Relaxed structures: In3Al3PSb5

In In3Al3PSb5, every P atom was replaced by N or As. Each began in the structure of In3Al3PSb5, and the atoms and the lattice relaxed within its symmetry.

In3Al3PSb5 (P3m1), relaxed in rev-vdW-DF2 (CP2K):
{"group": "P3m1", "cell": {"a": 4.463, "c": 22.004}, "sites": [["Al", "1a", 0, 0, 0.0048], ["Al", "1a", 0, 0, 0.5012], ["Al", "1c", "2/3", "1/3", 0.8426], ["In", "1b", "1/3", "2/3", 0.1493], ["In", "1b", "1/3", "2/3", 0.6706], ["In", "1c", "2/3", "1/3", 0.3288], ["P", "1b", "1/3", "2/3", 0.0313], ["Sb", "1a", 0, 0, 0.3789], ["Sb", "1a", 0, 0, 0.882], ["Sb", "1b", "1/3", "2/3", 0.5405], ["Sb", "1c", "2/3", "1/3", 0.1995], ["Sb", "1c", "2/3", "1/3", 0.7205]]}

In3Al3NSb5 (P3m1), unstable to distortion according to a learned potential, relaxed in rev-vdW-DF2 (CP2K):
{"group": "P3m1", "cell": {"a": 4.378, "c": 21.704}, "sites": [["Al", "1a", 0, 0, 0.0162], ["Al", "1a", 0, 0, 0.4991], ["Al", "1c", "2/3", "1/3", 0.8505], ["In", "1b", "1/3", "2/3", 0.1329], ["In", "1b", "1/3", "2/3", 0.6726], ["In", "1c", "2/3", "1/3", 0.3208], ["N", "1b", "1/3", "2/3", 0.033], ["Sb", "1a", 0, 0, 0.3753], ["Sb", "1a", 0, 0, 0.8915], ["Sb", "1b", "1/3", "2/3", 0.5409], ["Sb", "1c", "2/3", "1/3", 0.1908], ["Sb", "1c", "2/3", "1/3", 0.7263]]}

In3Al3AsSb5 (P3m1), relaxed in rev-vdW-DF2 (CP2K):
{"group": "P3m1", "cell": {"a": 4.492, "c": 22.095}, "sites": [["Al", "1a", 0, 0, 0.002], ["Al", "1a", 0, 0, 0.5018], ["Al", "1c", "2/3", "1/3", 0.8407], ["As", "1b", "1/3", "2/3", 0.0311], ["In", "1b", "1/3", "2/3", 0.1528], ["In", "1b", "1/3", "2/3", 0.6702], ["In", "1c", "2/3", "1/3", 0.3308], ["Sb", "1a", 0, 0, 0.3799], ["Sb", "1a", 0, 0, 0.8795], ["Sb", "1b", "1/3", "2/3", 0.5404], ["Sb", "1c", "2/3", "1/3", 0.2019], ["Sb", "1c", "2/3", "1/3", 0.719]]}
